Relaxed structures: Sc5CoZn4

In Sc5CoZn4, one Zn atom in 16 (8-fold site) was replaced by Al or Hg. All runs used one cell of 40 atoms, in which the atoms and the lattice relaxed.

Sc5CoZn4 (P4/mmm), spin-polarized, relaxed in r2SCAN:
{"group": "P4/mmm", "cell": {"a": 3.283, "c": 16.617}, "sites": [["Co", "1d", 0.5, 0.5, 0.5], ["Sc", "1a", 0, 0, 0], ["Sc", "2g", 0, 0, 0.2038], ["Sc", "2g", 0, 0, 0.4096], ["Zn", "2h", 0.5, 0.5, 0.1013], ["Zn", "2h", 0.5, 0.5, 0.3067]]}

Sc5CoZn4 (P4/mmm), spin-polarized, relaxed in PBEsol:
{"group": "P4/mmm", "cell": {"a": 3.23, "c": 16.535}, "sites": [["Co", "1d", 0.5, 0.5, 0.5], ["Sc", "1a", 0, 0, 0], ["Sc", "2g", 0, 0, 0.2053], ["Sc", "2g", 0, 0, 0.4115], ["Zn", "2h", 0.5, 0.5, 0.1022], ["Zn", "2h", 0.5, 0.5, 0.3076]]}

Al substituting for Zn (8-fold site) in Sc5CoZn4 (P4/mmm), 1 in 16, spin-polarized, relaxed in r2SCAN:
{"group": "I4mm", "cell": {"a": 6.575, "c": 33.25}, "sites": [["Al", "2a", 0, 0, 0.3007], ["Co", "2a", 0, 0, 0], ["Co", "2a", 0, 0, 0.5003], ["Co", "4b", 0, 0.5, 0.0001], ["Sc", "8c", 0.2471, 0.2471, 0.7495], ["Sc", "8c", 0.2473, 0.2473, 0.8524], ["Sc", "8c", 0.2491, 0.2491, 0.1479], ["Sc", "8c", 0.2495, 0.2495, 0.4549], ["Sc", "8c", 0.25, 0.25, 0.5452], ["Zn", "2a", 0, 0, 0.0962], ["Zn", "2a", 0, 0, 0.2], ["Zn", "2a", 0, 0, 0.4026], ["Zn", "2a", 0, 0, 0.5969], ["Zn", "2a", 0, 0, 0.6982], ["Zn", "2a", 0, 0, 0.8007], ["Zn", "2a", 0, 0, 0.9044], ["Zn", "4b", 0, 0.5, 0.0966], ["Zn", "4b", 0, 0.5, 0.1991], ["Zn", "4b", 0, 0.5, 0.3007], ["Zn", "4b", 0, 0.5, 0.4035]]}

Al substituting for Zn (8-fold site) in Sc5CoZn4 (P4/mmm), 1 in 16, spin-polarized, relaxed in PBEsol:
{"group": "I4mm", "cell": {"a": 6.47, "c": 33.113}, "sites": [["Al", "2a", 0, 0, 0.3012], ["Co", "2a", 0, 0, 0.5005], ["Co", "2a", 0, 0, 0.9999], ["Co", "4b", 0, 0.5, 0.0001], ["Sc", "8c", 0.2474, 0.2474, 0.8531], ["Sc", "8c", 0.2475, 0.2475, 0.7494], ["Sc", "8c", 0.2493, 0.2493, 0.1473], ["Sc", "8c", 0.2494, 0.2494, 0.4555], ["Sc", "8c", 0.2499, 0.2499, 0.0446], ["Zn", "2a", 0, 0, 0.0961], ["Zn", "2a", 0, 0, 0.1994], ["Zn", "2a", 0, 0, 0.4029], ["Zn", "2a", 0, 0, 0.5966], ["Zn", "2a", 0, 0, 0.6978], ["Zn", "2a", 0, 0, 0.801], ["Zn", "2a", 0, 0, 0.9047], ["Zn", "4b", 0, 0.5, 0.0964], ["Zn", "4b", 0, 0.5, 0.1986], ["Zn", "4b", 0, 0.5, 0.3011], ["Zn", "4b", 0, 0.5, 0.4038]]}

Hg substituting for Zn (8-fold site) in Sc5CoZn4 (P4/mmm), 1 in 16, spin-polarized, relaxed in r2SCAN:
{"group": "I4mm", "cell": {"a": 6.58, "c": 33.373}, "sites": [["Co", "2a", 0, 0, 0.0002], ["Co", "2a", 0, 0, 0.5006], ["Co", "4b", 0, 0.5, 0.0003], ["Hg", "2a", 0, 0, 0.3008], ["Sc", "8c", 0.2456, 0.2456, 0.8531], ["Sc", "8c", 0.2456, 0.2456, 0.7485], ["Sc", "8c", 0.2494, 0.2494, 0.4554], ["Sc", "8c", 0.2498, 0.2498, 0.0453], ["Sc", "8c", 0.2499, 0.2499, 0.1476], ["Zn", "2a", 0, 0, 0.0969], ["Zn", "2a", 0, 0, 0.1978], ["Zn", "2a", 0, 0, 0.4045], ["Zn", "2a", 0, 0, 0.5963], ["Zn", "2a", 0, 0, 0.6978], ["Zn", "2a", 0, 0, 0.8005], ["Zn", "2a", 0, 0, 0.9049], ["Zn", "4b", 0, 0.5, 0.0965], ["Zn", "4b", 0, 0.5, 0.1983], ["Zn", "4b", 0, 0.5, 0.3005], ["Zn", "4b", 0, 0.5, 0.4043]]}

Hg substituting for Zn (8-fold site) in Sc5CoZn4 (P4/mmm), 1 in 16, spin-polarized, relaxed in PBEsol:
{"group": "I4mm", "cell": {"a": 6.477, "c": 33.221}, "sites": [["Co", "2a", 0, 0, 0], ["Co", "2a", 0, 0, 0.5007], ["Co", "4b", 0, 0.5, 0.0003], ["Hg", "2a", 0, 0, 0.3011], ["Sc", "8c", 0.2453, 0.2453, 0.8539], ["Sc", "8c", 0.2454, 0.2454, 0.7484], ["Sc", "8c", 0.2494, 0.2494, 0.456], ["Sc", "8c", 0.2497, 0.2497, 0.0447], ["Sc", "8c", 0.2498, 0.2498, 0.147], ["Zn", "2a", 0, 0, 0.0967], ["Zn", "2a", 0, 0, 0.1975], ["Zn", "2a", 0, 0, 0.4046], ["Zn", "2a", 0, 0, 0.5959], ["Zn", "2a", 0, 0, 0.6975], ["Zn", "2a", 0, 0, 0.801], ["Zn", "2a", 0, 0, 0.9053], ["Zn", "4b", 0, 0.5, 0.0962], ["Zn", "4b", 0, 0.5, 0.1979], ["Zn", "4b", 0, 0.5, 0.301], ["Zn", "4b", 0, 0.5, 0.4046]]}
